Relaxed structures: Zr2MnPt9

One point defect at a time was put into Zr2MnPt9: Zr-on-Pt antisite (site 1 of 4); C interstitial. The perfect cell has 24 atoms. Its lattice was held, and the atoms relaxed.

A neutral Zr-on-Pt antisite (site 1 of 4) in Zr2MnPt9 (P4/mmm), 24-atom cell, spin-polarized, relaxed in r2SCAN:
{"group": "I4/mmm", "cell": {"a": 5.648, "c": 23.861}, "sites": [["Mn", "4c", 0, 0.5, 0], ["Pt", "2b", 0, 0, 0.5], ["Pt", "4e", 0, 0, 0.1653], ["Pt", "4e", 0, 0, 0.3316], ["Pt", "8f", 0.25, 0.25, 0.25], ["Pt", "16m", 0.2466, 0.2466, 0.4193], ["Zr", "2a", 0, 0, 0], ["Zr", "8g", 0, 0.5, 0.1643]]}

A neutral Zr-on-Pt antisite (site 1 of 4) in Zr2MnPt9 (P4/mmm), 24-atom cell, spin-polarized, relaxed in PBEsol:
{"group": "I4/mmm", "cell": {"a": 5.601, "c": 23.728}, "sites": [["Mn", "4c", 0, 0.5, 0], ["Pt", "2b", 0, 0, 0.5], ["Pt", "4e", 0, 0, 0.1651], ["Pt", "4e", 0, 0, 0.3318], ["Pt", "8f", 0.25, 0.25, 0.25], ["Pt", "16m", 0.2465, 0.2465, 0.419], ["Zr", "2a", 0, 0, 0], ["Zr", "8g", 0, 0.5, 0.1642]]}

A neutral C interstitial in Zr2MnPt9 (P4/mmm), 24-atom cell, spin-polarized, relaxed in r2SCAN:
25
Lattice="-3.9938 3.9938 0 -3.9938 -3.9938 0 0 -3.9938 11.9303" pbc="T T T"
Pt -2.042 1.952 0.043
Mn -4.026 -0.033 0.052
Pt -1.889 -1.889 0.215
Mn -0.07 -0.07 0.192
Pt -4.027 -2.004 2.015
Pt -5.998 -0.033 2.015
Pt -2.028 0.024 2.064
Pt -3.969 1.965 2.064
Zr -4.024 -4.024 3.949
Pt -6.024 -2.03 4.027
Pt -2.031 -2.031 3.996
Zr -4.034 -0.04 3.975
Pt -2.046 -4.046 5.976
Pt -4.046 -2.046 5.976
Pt -0.05 -2.045 5.993
Pt -2.045 -0.05 5.993
Pt -2.065 -2.065 7.921
Zr -4.013 -4.013 7.989
Pt -6.06 -2.066 7.968
Zr -4.098 -0.105 7.978
Pt -4.161 -6.036 9.883
Pt -6.036 -4.161 9.883
Pt -2.066 -4.057 10
Pt -4.057 -2.066 10
C -6.96 -2.966 11.067

A neutral C interstitial in Zr2MnPt9 (P4/mmm), 24-atom cell, spin-polarized, relaxed in PBEsol:
25
Lattice="-3.9607 3.9607 0 -3.9607 -3.9607 0 0 -3.9607 11.8638" pbc="T T T"
Mn -3.998 -0.038 0.042
Pt -2.025 1.936 0.042
Pt -1.871 -1.871 0.2
Mn -0.073 -0.073 0.221
Pt -3.991 -1.986 1.992
Pt -5.947 -0.03 1.992
Pt -2.014 0.022 2.039
Pt -3.938 1.947 2.039
Zr -3.989 -3.989 3.928
Pt -5.972 -2.012 3.995
Pt -2.011 -2.011 3.967
Zr -4 -0.039 3.957
Pt -4.01 -2.026 5.94
Pt -5.986 -0.049 5.94
Pt -0.046 -2.025 5.956
Pt -2.025 -0.046 5.956
Zr -3.979 -3.979 7.945
Pt -6.007 -2.047 7.927
Pt -2.046 -2.046 7.88
Zr -4.059 -0.098 7.939
Pt -4.122 -5.98 9.834
Pt -5.98 -4.122 9.834
Pt -2.047 -4.023 9.952
Pt -4.023 -2.047 9.952
C -6.937 -2.976 11.035
